Computed properties of Sr2AgAuO4 (C2/m)

The starting structure is a calculated one, made by putting other elements into a structure from the Materials Project or the Crystallography Open Database and relaxing it with the learned potential PET-OMat.

HSE06: hybrid DFT (VASP), gave the structure
r2SCAN: meta-GGA DFT (VASP), relaxed for itself
RPA@r2SCAN: random-phase approximation (VASP), at the HSE06 geometry

Computing times, on virtual CPUs of a shared Intel Xeon server
Method | k-points | One run
HSE06 (VASP) | 3×3×5 | not given
r2SCAN (VASP) | 4×4×7 | not given
MS2 (GPAW) | 4×4×7 | 4.2 min on 6 CPUs
MS-PBEl (VASP) | 4×4×7 | not given
M06-HF (VASP) | 3×3×4 | not given
RPA@r2SCAN (VASP) | n/a | not given
One run is the wall time to compute the 8-atom cell from scratch, at fixed geometry with those k-points, plus any analysis of its bands, orbitals and charges, which differs between methods. Semilocal runs correct the energies, forces and stresses of HSE06 (VASP) for a coarse k-mesh, and a single run's time leaves them out. The RPA's time for a cell covers about twenty starts of its program, on the primitive cell and several k-meshes, which count as one run.

The RPA's numerical error is about 5 meV per atom in a crystal with a clear gap and 15 in one without, or at times three times that, so it doesn't resolve smaller differences. The HSE06 k-mesh is coarse, which can put its gap about 0.05 eV off.

The crystal is monoclinic (C2/m). Its primitive cell in extended XYZ format, in Å:
8
Lattice="3.624 -4.7815 -0.0214 3.624 4.7815 -0.0214 -0.0773 0 3.6315" pbc="T T T"
O 3.624 -2.027 -0.021
O 3.624 2.027 -0.021
O 1.771 0 2.648
O 5.4 0 0.941
Sr 1.773 2.391 1.805
Sr 1.773 -2.391 1.805
Ag 0 0 0
Au 3.624 0 -0.021

Sr has 6 O at 2.53 to 2.63 Å; Au has 4 O at 2.02 to 2.03 Å.

Method | Band gap (eV) | Formation energy (eV/atom) | Volume per atom (Å³) | Harmonic-mean electron mass (m_e)
HSE06 | 2.73 | −1.540 | 15.73 | 1.016
r2SCAN | 1.64 | −1.731 | 15.69 | 1.309
RPA@r2SCAN | n/a | −1.678 | n/a | n/a

In HSE06 the gap is indirect. M06-HF typically makes a semiconductor's gap 4.5 eV too wide. The hybrid M06-HF in the program VASP disagrees on the band gap, giving 8.80 eV.

At 0 K, PBEsol in the program VASP finds no imaginary vibration at the zone centre.